Computed properties of AgYAl4 (Immm)

This crystal was derived from MgYAl4 (Immm) by replacing Mg by Ag.

Structure relaxed by PBEsol in our DFT code. Relaxed separately: the machine-learned potential SevenNet-l3i5.

Computing times, on virtual CPUs of a shared AMD EPYC server
Method | k-points | One run
PBEsol (our DFT code) | 10×10×10 | 49 s on 1 CPU
r2SCAN+rVV10 (VASP) | 10×10×10 | not given
HSE06 (our DFT code) | 8×8×8 | 62 s on 6 CPUs
HSEsol+SOC (our DFT code) | 8×8×8 | 4.2 min on 16 CPUs
SevenNet-l3i5 | n/a | under 1 s on 1 CPU
One run is the wall time to compute the 6-atom cell from scratch, at fixed geometry with those k-points, plus any analysis of its bands, orbitals and charges, which differs between methods.

A machine-learned potential finds that this structure, once disturbed, distorts and gains at least 39 meV per atom. The plasma energy is the unscreened one, from the bands' slopes on the Fermi surface, which was sampled on a fine grid of its own, and not on the k-mesh. It is not the plasmon's energy, which is shifted by transitions between bands. Among metals that have been measured, Drude fits to optical data mostly come within 10% of such values for simple and noble metals. They are up to about 40% lower for transition metals and their compounds, and lower still for strongly correlated ones. The mean over directions is a root mean square. The product ρλ of resistivity and mean free path follows from the Fermi surface alone, which was sampled on a fine grid of its own, and not on the k-mesh. It assumes one mean free path λ for all electrons, and gives neither ρ nor λ by itself. The smaller it is, the less resistivity a thin film's or wire's surfaces add. As a guide to real films it is rough: among metals that have been measured, fits to resistivity against thickness match it for some, and are larger for most, at times tenfold. The mean over directions is a harmonic one.

The crystal is orthorhombic (Immm). Its primitive cell in extended XYZ format, in Å:
6
Lattice="-2.1707 3.1437 4.1582 2.1707 -3.1437 4.1582 2.1707 3.1437 -4.1582" pbc="T T T"
Ag 0 3.144 0
Al 0 1.411 2.814
Al 2.171 1.732 1.344
Al 2.171 1.732 -1.344
Al 0 1.411 5.502
Y 0 0 0

At 0 K, PBEsol finds it unstable, with imaginary vibration at the zone centre (down to 52i cm⁻¹).

Property | Method and value
Formation energy (eV/atom) | PBEsol gives −0.207, SevenNet-l3i5 gives −0.261
Volume per atom (Å³) | PBEsol gives 18.92, SevenNet-l3i5 gives 19.98
Drude plasma energy (mean over directions), in eV | PBEsol gives 4.98
Resistivity times mean free path, ρλ (mean over directions), in 10⁻¹⁶ Ω m² | PBEsol gives 14.2

It has no band gap in PBEsol, and the states at the Fermi level are mainly Al p and Y d. It has none in HSE06 or HSEsol+SOC either.